Computed properties of Sr4In2C (I41/amd)

This crystal was derived from Sr4In2N (I41/amd) by replacing N by C.

Structure relaxed by r2SCAN in the program VASP. Relaxed separately: PBEsol (VASP) and the machine-learned potential MACE-MPA-0.

Computing times, on virtual CPUs of a shared Intel Xeon server
Method | k-points | One run
r2SCAN (VASP) | 6×6×6 | 3.7 min on 16 CPUs
PBEsol (VASP) | 6×6×6 | 2.9 min on 8 CPUs
MACE-MPA-0 | n/a | under 1 s on 1 CPU
One run is the wall time to compute the 14-atom cell from scratch, at fixed geometry with those k-points, plus any analysis of its bands, orbitals and charges, which differs between methods.

The formation energy's elemental references include diamond-cubic C. The density of states is a broadened average over interpolated bands, and can be 20% or more from the value at the Fermi level itself.

Tetragonal, I41/amd (No. 141, origin choice 1), with a = 5.296 Å, c = 32.049 Å
C 4b (0, 0, 1/2)
Sr 8e (0, 0, 0.2522), 8e (0, 0, 0.4168)
In 8e (0, 0, 0.0924)

Formation energy (eV/atom): r2SCAN gives −0.150, PBEsol gives −0.048, MACE-MPA-0 gives −0.086
Volume per atom (Å³): r2SCAN gives 32.10, PBEsol gives 30.89, MACE-MPA-0 gives 31.83
Bulk modulus (GPa): MACE-MPA-0 gives 28
Density of states within 0.4 eV of E_F (states/eV per atom): r2SCAN gives 0.89, PBEsol gives 0.92

It has no band gap in r2SCAN, and the states at the Fermi level are mainly In p, C p and Sr d.

At 0 K, MACE-MPA-0 finds it unstable, with imaginary vibration in a supercell of 56 atoms (down to 39i cm⁻¹).